Crystal record: TiNbCuRuAl4 (Pmm2)

This crystal was built from TiTaRu2Al4 (P-4m2; itself made from TiTaAl6 by substitution) by replacing Ta by Nb, then making a 1 + 1 superlattice of Ru and Cu (001) planes.

We optimised the atoms and lattice with plane-wave PBE in Quantum ESPRESSO, keeping the symmetry. We then ran LAK (VASP) on the result. For comparison we relaxed it with the machine-learned potential PET-OMAD-S.

Computing times, on virtual CPUs of a shared server
Method | k-points | One run
PBE (Quantum ESPRESSO) | 9×9×5 | 1.9 min on 8 CPUs
LAK (VASP) | 9×9×5 | not given
PET-OMAD-S | n/a | under 1 s on 1 CPU
One run is the wall time to compute the 8-atom cell from scratch, at fixed geometry with those k-points, plus any analysis of its bands, orbitals and charges, which differs between methods.

The density of states is a broadened average over interpolated bands, and can be 20% or more from the value at the Fermi level itself.

Method | Formation energy (eV/atom) | Volume per atom (Å³) | Density of states within 0.4 eV of E_F (states/eV per atom)
PBE | −0.310 | 15.21 | 0.61
PET-OMAD-S | −0.314 | 14.82 | n/a
LAK | n/a | n/a | 0.52

It has no band gap in PBE.

At 0 K, PET-OMAD-S finds almost no stiffness against one strain.

{"space_group": "Pmm2 (No. 25)", "abc_angstrom": [3.739, 3.962, 8.212], "angles": [90, 90, 90], "sites": [["Al", "1d", 0.5, 0.5, 0.0058], ["Al", "1a", 0, 0, 0.5091], ["Al", "1b", 0, 0.5, 0.75], ["Al", "1c", 0.5, 0, 0.248], ["Ti", "1d", 0.5, 0.5, 0.4816], ["Cu", "1c", 0.5, 0, 0.7359], ["Ru", "1b", 0, 0.5, 0.2693], ["Nb", "1a", 0, 0, 0.0002]]}